Relaxed structures: Mn2Fe5Co

The amount of Ni in Mn2Fe5Co was varied, by putting it in place of one Fe atom (site 5 of 5) in cells of 32 and 8 atoms. In each cell the atoms and the lattice relaxed.

Mn2Fe5Co (R3m), relaxed in r2SCAN:
{"group": "R3m", "cell": {"a": 2.421, "c": 47.482}, "sites": [["Co", "3a", 0, 0, 0.8748], ["Fe", "3a", 0, 0, 0.0004], ["Fe", "3a", 0, 0, 0.1253], ["Fe", "3a", 0, 0, 0.4994], ["Fe", "3a", 0, 0, 0.6245], ["Fe", "3a", 0, 0, 0.7503], ["Mn", "3a", 0, 0, 0.2504], ["Mn", "3a", 0, 0, 0.3749]]}

Mn2Fe5Co (R3m), relaxed in r2SCAN+rVV10:
{"group": "R3m", "cell": {"a": 2.415, "c": 47.368}, "sites": [["Co", "3a", 0, 0, 0.8748], ["Fe", "3a", 0, 0, 0.0004], ["Fe", "3a", 0, 0, 0.1253], ["Fe", "3a", 0, 0, 0.4994], ["Fe", "3a", 0, 0, 0.6246], ["Fe", "3a", 0, 0, 0.7503], ["Mn", "3a", 0, 0, 0.2504], ["Mn", "3a", 0, 0, 0.375]]}

Ni substituting for Fe (site 5 of 5) in Mn2Fe5Co (R3m), 5% Ni, spin-polarized, relaxed in r2SCAN (doubtful: the cells may be in different spin or electronic states, so their differences needn't come from the stated change):
{"group": "R3m", "cell": {"a": 5.239, "c": 50.404}, "sites": [["Co", "3a", 0, 0, 0.3737], ["Co", "9b", 0.1675, 0.335, 0.7067], ["Fe", "3a", 0, 0, 0.0014], ["Fe", "3a", 0, 0, 0.2522], ["Fe", "3a", 0, 0, 0.5], ["Fe", "3a", 0, 0, 0.6274], ["Fe", "9b", 0.0003, 0.5001, 0.0016], ["Fe", "9b", 0.1667, 0.3334, 0.9608], ["Fe", "9b", 0.167, 0.334, 0.5854], ["Fe", "9b", 0.1671, 0.3343, 0.4571], ["Fe", "9b", 0.1683, 0.3365, 0.8321], ["Mn", "3a", 0, 0, 0.7466], ["Mn", "3a", 0, 0, 0.875], ["Mn", "9b", 0.0011, 0.5006, 0.8757], ["Mn", "9b", 0.1672, 0.3344, 0.0809], ["Ni", "3a", 0, 0, 0.1224]]}

Ni substituting for Fe (site 5 of 5) in Mn2Fe5Co (R3m), 5% Ni, spin-polarized, relaxed in PBEsol (doubtful):
{"group": "R3m", "cell": {"a": 4.867, "c": 47.765}, "sites": [["Co", "3a", 0, 0, 0.3756], ["Co", "9b", 0.0006, 0.5003, 0.3749], ["Fe", "3a", 0, 0, 0.0001], ["Fe", "3a", 0, 0, 0.2498], ["Fe", "3a", 0, 0, 0.5004], ["Fe", "3a", 0, 0, 0.6253], ["Fe", "9b", 0.0001, 0.5, 0.1248], ["Fe", "9b", 0.0005, 0.5002, 0.2503], ["Fe", "9b", 0.0011, 0.5005, 0.9995], ["Fe", "9b", 0.0017, 0.5009, 0.5001], ["Fe", "9b", 0.1668, 0.3336, 0.9588], ["Mn", "3a", 0, 0, 0.7495], ["Mn", "3a", 0, 0, 0.875], ["Mn", "9b", 0.167, 0.334, 0.2086], ["Mn", "9b", 0.1671, 0.3341, 0.0829], ["Ni", "3a", 0, 0, 0.1244]]}

Ni substituting for Fe (site 5 of 5) in Mn2Fe5Co (R3m), 20% Ni, relaxed in r2SCAN:
8
Lattice="2.4215 0 0 -1.2108 -2.0971 0 0 1.3981 -15.9083" pbc="T T T"
Fe 1.211 -0.699 -15.836
Mn 1.211 0.699 -13.918
Fe 0 0 -11.903
Fe 1.211 -0.699 -9.936
Fe 1.211 0.699 -7.997
Co 0 0 -5.983
Mn 1.211 -0.699 -4.024
Ni 0 -1.398 -1.99

Ni substituting for Fe (site 5 of 5) in Mn2Fe5Co (R3m), 20% Ni, relaxed in PBEsol:
8
Lattice="2.417 0 0 -1.2085 -2.0932 0 0 1.3954 -15.8674" pbc="T T T"
Fe 1.208 -0.698 -15.798
Mn 1.208 0.698 -13.885
Fe 0 0 -11.876
Fe 1.208 -0.698 -9.91
Fe 1.208 0.698 -7.973
Co 0 0 -5.962
Mn 1.208 -0.698 -4.014
Ni 0 -1.395 -1.986

Ni substituting for Fe (site 5 of 5) in Mn2Fe5Co (R3m), 20% Ni, relaxed in r2SCAN+rVV10:
8
Lattice="2.4154 0 0 -1.2077 -2.0918 0 0 1.3945 -15.8652" pbc="T T T"
Fe 1.208 -0.697 -15.795
Mn 1.208 0.697 -13.882
Fe 0 0 -11.873
Fe 1.208 -0.697 -9.911
Fe 1.208 0.697 -7.973
Co 0 0 -5.967
Mn 1.208 -0.697 -4.01
Ni 0 -1.395 -1.982
